Relaxed structures: SiCO4

In SiCO4, a fraction x of the Si atoms was replaced by Ge. Every composition used one cell of 12 atoms with 2 of these sites, and the atoms and the lattice relaxed.

SiCO4 (Cc), relaxed in PBE (GPAW):
{"group": "Cc", "cell": {"a": 10.147, "b": 7.281, "c": 4.411, "beta": 113.27}, "sites": [["C", "4a", 0.1429, 0.4033, 0.365], ["O", "4a", 0.0214, 0.2992, 0.2024], ["O", "4a", 0.1446, 0.4314, 0.713], ["O", "4a", 0.2629, 0.3045, 0.408], ["O", "4a", 0.3238, 0.0764, 0.9407], ["Si", "4a", 0.3543, 0.1283, 0.6154]]}

SiGeC2O8 (P1), relaxed in PBE (GPAW) (doubtful):
12
Lattice="5.2654 -3.7014 0.1571 5.2595 3.6933 0.1678 -2.0841 0.0074 3.8186" pbc="T T T"
Si 3.561 -1.033 0.475
O 6.541 -0.484 0.467
O 7.865 1.325 0.712
O 3.003 0.507 0.776
O 4.794 -1.514 1.505
C 5.86 -0.679 1.808
O 5.457 0.531 2.356
Ge 2.481 0.974 2.407
O 6.745 -1.261 2.668
O 1.973 -0.712 2.76
O 3.796 1.598 3.487
C 4.85 0.736 3.735
